Crystal record: CsRbGe2Br6 (P4/mmm)

CsRbGe2Br6 was modelled from CsSnBr3 (Pm-3m) by making a 2 + 2 superlattice of Cs and Rb (001) planes (on the ordered crystal's own axes), then replacing Sn by Ge.

How was it computed?
The geometry is from PBE (GPAW, 550 eV cutoff) under symmetry constraints. Single-point runs followed with the hybrid HSE06 (VASP). Values from the machine-learned potential SevenNet-0 follow a separate relaxation.

Computing times, on virtual CPUs of a shared server
Method | k-points | One run
PBE (GPAW) | 4×4×1 | 4.7 min on 8 CPUs
HSE06 (VASP) | 2×2×1 | not given
SevenNet-0 | n/a | under 1 s on 1 CPU
One run is the wall time to compute the 20-atom cell from scratch, at fixed geometry with those k-points, plus any analysis of its bands, orbitals and charges, which differs between methods.

A machine-learned potential finds that this structure, once disturbed, distorts and gains at least 22 meV per atom. The formation energy's elemental references include the Br2 molecule.

Where are the atoms?
data_CsRbGe2Br6
_symmetry_space_group_name_H-M 'P4/mmm'
_symmetry_Int_Tables_number 123
_cell_length_a 5.6
_cell_length_b 5.6
_cell_length_c 22.397
_cell_angle_alpha 90
_cell_angle_beta 90
_cell_angle_gamma 90
loop_
_atom_site_label
_atom_site_fract_x
_atom_site_fract_y
_atom_site_fract_z
Br1 0 0.5 0
Br2 0 0.5 0.2462
Br3 0 0.5 0.5
Br4 0.5 0.5 0.1243
Br5 0.5 0.5 0.3743
Ge1 0.5 0.5 0
Ge2 0.5 0.5 0.2484
Ge3 0.5 0.5 0.5
Rb1 0 0 0.1241
Cs1 0 0 0.3738

What is known of its stability?
At 0 K, SevenNet-0 finds it unstable, with imaginary vibration at the zone centre (down to 105i cm⁻¹).

What does the calculation predict?
Property | PBE | HSE06 | SevenNet-0
Band gap (eV) | 0.73 | 1.26 | n/a
Formation energy (eV/atom) | −1.183 | n/a | −1.209
Volume per atom (Å³) | 35.11 | n/a | 34.41
Harmonic-mean electron mass (m_e) | 0.139 | n/a | n/a

In PBE the gap is direct; the valence edge is mainly Br p and Ge s; the conduction edge is mainly Ge p.